Relaxed structures: CoCuPt8

In CoCuPt8, every Pt atom was replaced by Pd, Ag or Au. Each began in the structure of CoCuPt8, and the atoms and the lattice relaxed within its symmetry.

CoCuPt8 (Cmmm), spin-polarized, relaxed in r2SCAN+rVV10:
{"group": "Cmmm", "cell": {"a": 3.872, "b": 19.214, "c": 3.878}, "sites": [["Co", "2c", 0, 0.5, 0.5], ["Cu", "2a", 0, 0, 0], ["Pt", "4i", 0, 0.1973, 0], ["Pt", "4i", 0, 0.4081, 0], ["Pt", "4j", 0, 0.0923, 0.5], ["Pt", "4j", 0, 0.302, 0.5]]}

CoCuPt8 (Cmmm), spin-polarized, relaxed in HSEsol (doubtful):
{"group": "Cmmm", "cell": {"a": 3.866, "b": 19.157, "c": 3.862}, "sites": [["Co", "2c", 0, 0.5, 0.5], ["Cu", "2a", 0, 0, 0], ["Pt", "4i", 0, 0.1976, 0], ["Pt", "4i", 0, 0.4065, 0], ["Pt", "4j", 0, 0.0951, 0.5], ["Pt", "4j", 0, 0.3, 0.5]]}

CoCuPd8 (Cmmm), spin-polarized, relaxed in PBEsol:
{"group": "Cmmm", "cell": {"a": 3.843, "b": 18.858, "c": 3.84}, "sites": [["Co", "2c", 0, 0.5, 0.5], ["Cu", "2a", 0, 0, 0], ["Pd", "4i", 0, 0.1974, 0], ["Pd", "4i", 0, 0.4086, 0], ["Pd", "4j", 0, 0.0917, 0.5], ["Pd", "4j", 0, 0.3025, 0.5]]}

CoCuPd8 (Cmmm), spin-polarized, relaxed in r2SCAN+rVV10:
{"group": "Cmmm", "cell": {"a": 3.861, "b": 18.887, "c": 3.869}, "sites": [["Co", "2c", 0, 0.5, 0.5], ["Cu", "2a", 0, 0, 0], ["Pd", "4i", 0, 0.1976, 0], ["Pd", "4i", 0, 0.4085, 0], ["Pd", "4j", 0, 0.0915, 0.5], ["Pd", "4j", 0, 0.3027, 0.5]]}

CoCuPd8 (Cmmm), spin-polarized, relaxed in HSE06:
{"group": "Cmmm", "cell": {"a": 3.873, "b": 18.912, "c": 3.958}, "sites": [["Co", "2c", 0, 0.5, 0.5], ["Cu", "2a", 0, 0, 0], ["Pd", "4i", 0, 0.1984, 0], ["Pd", "4i", 0, 0.4077, 0], ["Pd", "4j", 0, 0.0933, 0.5], ["Pd", "4j", 0, 0.3018, 0.5]]}

CoCuPd8 (Cmmm), spin-polarized, relaxed in HSEsol:
{"group": "Cmmm", "cell": {"a": 3.827, "b": 18.695, "c": 3.909}, "sites": [["Co", "2c", 0, 0.5, 0.5], ["Cu", "2a", 0, 0, 0], ["Pd", "4i", 0, 0.1983, 0], ["Pd", "4i", 0, 0.4077, 0], ["Pd", "4j", 0, 0.0931, 0.5], ["Pd", "4j", 0, 0.302, 0.5]]}

CoCuAg8 (Cmmm), spin-polarized, not the ground state, relaxed in PBEsol:
{"group": "Cmmm", "cell": {"a": 4.008, "b": 19.393, "c": 4.0}, "sites": [["Ag", "4i", 0, 0.1967, 0], ["Ag", "4i", 0, 0.4099, 0], ["Ag", "4j", 0, 0.0902, 0.5], ["Ag", "4j", 0, 0.3032, 0.5], ["Co", "2c", 0, 0.5, 0.5], ["Cu", "2a", 0, 0, 0]]}

CoCuAg8 (Cmmm), spin-polarized, not the ground state, relaxed in r2SCAN+rVV10:
{"group": "Cmmm", "cell": {"a": 4.024, "b": 19.715, "c": 4.013}, "sites": [["Ag", "4i", 0, 0.1972, 0], ["Ag", "4i", 0, 0.409, 0], ["Ag", "4j", 0, 0.0911, 0.5], ["Ag", "4j", 0, 0.3031, 0.5], ["Co", "2c", 0, 0.5, 0.5], ["Cu", "2a", 0, 0, 0]]}

CoCuAg8 (Cmmm), spin-polarized, not the ground state, relaxed in HSE06:
{"group": "Cmmm", "cell": {"a": 4.109, "b": 19.9, "c": 4.094}, "sites": [["Ag", "4i", 0, 0.1973, 0], ["Ag", "4i", 0, 0.4086, 0], ["Ag", "4j", 0, 0.0915, 0.5], ["Ag", "4j", 0, 0.3031, 0.5], ["Co", "2c", 0, 0.5, 0.5], ["Cu", "2a", 0, 0, 0]]}

CoCuAg8 (Cmmm), spin-polarized, not the ground state, relaxed in HSEsol:
{"group": "Cmmm", "cell": {"a": 4.039, "b": 19.629, "c": 4.021}, "sites": [["Ag", "4i", 0, 0.1973, 0], ["Ag", "4i", 0, 0.4084, 0], ["Ag", "4j", 0, 0.0917, 0.5], ["Ag", "4j", 0, 0.303, 0.5], ["Co", "2c", 0, 0.5, 0.5], ["Cu", "2a", 0, 0, 0]]}

CoCuAu8 (Cmmm), spin-polarized, not the ground state, relaxed in PBEsol:
{"group": "Cmmm", "cell": {"a": 4.066, "b": 19.296, "c": 4.038}, "sites": [["Au", "4i", 0, 0.1964, 0], ["Au", "4i", 0, 0.4117, 0], ["Au", "4j", 0, 0.0884, 0.5], ["Au", "4j", 0, 0.3036, 0.5], ["Co", "2c", 0, 0.5, 0.5], ["Cu", "2a", 0, 0, 0]]}

CoCuAu8 (Cmmm), spin-polarized, not the ground state, relaxed in r2SCAN+rVV10:
{"group": "Cmmm", "cell": {"a": 3.969, "b": 19.92, "c": 4.087}, "sites": [["Au", "4i", 0, 0.1967, 0], ["Au", "4i", 0, 0.4103, 0], ["Au", "4j", 0, 0.0889, 0.5], ["Au", "4j", 0, 0.3028, 0.5], ["Co", "2c", 0, 0.5, 0.5], ["Cu", "2a", 0, 0, 0]]}

CoCuAu8 (Cmmm), spin-polarized, not the ground state, relaxed in HSE06 (doubtful):
{"group": "Cmmm", "cell": {"a": 4.069, "b": 20.171, "c": 4.054}, "sites": [["Au", "4i", 0, 0.1971, 0], ["Au", "4i", 0, 0.4093, 0], ["Au", "4j", 0, 0.0901, 0.5], ["Au", "4j", 0, 0.3022, 0.5], ["Co", "2c", 0, 0.5, 0.5], ["Cu", "2a", 0, 0, 0]]}

CoCuAu8 (Cmmm), spin-polarized, not the ground state, relaxed in HSEsol (doubtful):
{"group": "Cmmm", "cell": {"a": 4.014, "b": 19.911, "c": 4.014}, "sites": [["Au", "4i", 0, 0.197, 0], ["Au", "4i", 0, 0.4095, 0], ["Au", "4j", 0, 0.0901, 0.5], ["Au", "4j", 0, 0.3023, 0.5], ["Co", "2c", 0, 0.5, 0.5], ["Cu", "2a", 0, 0, 0]]}

CoCuAg8 (Cmmm), held on the lattice of CoCuPt8, spin-polarized, relaxed in r2SCAN:
{"group": "Cmmm", "cell": {"a": 3.886, "b": 19.306, "c": 3.892}, "sites": [["Ag", "4i", 0, 0.1972, 0], ["Ag", "4i", 0, 0.4085, 0], ["Ag", "4j", 0, 0.0916, 0.5], ["Ag", "4j", 0, 0.3028, 0.5], ["Co", "2c", 0, 0.5, 0.5], ["Cu", "2a", 0, 0, 0]]}

CoCuAg8 (Cmmm), held on the lattice of CoCuPt8, spin-polarized, relaxed in PBEsol:
{"group": "Cmmm", "cell": {"a": 3.861, "b": 19.124, "c": 3.867}, "sites": [["Ag", "4i", 0, 0.1968, 0], ["Ag", "4i", 0, 0.4092, 0], ["Ag", "4j", 0, 0.0909, 0.5], ["Ag", "4j", 0, 0.3029, 0.5], ["Co", "2c", 0, 0.5, 0.5], ["Cu", "2a", 0, 0, 0]]}

CoCuAg8 (Cmmm), held on the lattice of CoCuPt8, spin-polarized, relaxed in r2SCAN+rVV10:
{"group": "Cmmm", "cell": {"a": 3.872, "b": 19.214, "c": 3.878}, "sites": [["Ag", "4i", 0, 0.1973, 0], ["Ag", "4i", 0, 0.4084, 0], ["Ag", "4j", 0, 0.0916, 0.5], ["Ag", "4j", 0, 0.3028, 0.5], ["Co", "2c", 0, 0.5, 0.5], ["Cu", "2a", 0, 0, 0]]}

CoCuAg8 (Cmmm), held on the lattice of CoCuPt8, spin-polarized, relaxed in HSE06:
{"group": "Cmmm", "cell": {"a": 3.894, "b": 19.359, "c": 3.897}, "sites": [["Ag", "4i", 0, 0.1975, 0], ["Ag", "4i", 0, 0.4078, 0], ["Ag", "4j", 0, 0.0922, 0.5], ["Ag", "4j", 0, 0.3027, 0.5], ["Co", "2c", 0, 0.5, 0.5], ["Cu", "2a", 0, 0, 0]]}

CoCuAg8 (Cmmm), held on the lattice of CoCuPt8, spin-polarized, relaxed in HSEsol:
{"group": "Cmmm", "cell": {"a": 3.866, "b": 19.156, "c": 3.863}, "sites": [["Ag", "4i", 0, 0.1974, 0], ["Ag", "4i", 0, 0.4079, 0], ["Ag", "4j", 0, 0.0921, 0.5], ["Ag", "4j", 0, 0.3026, 0.5], ["Co", "2c", 0, 0.5, 0.5], ["Cu", "2a", 0, 0, 0]]}
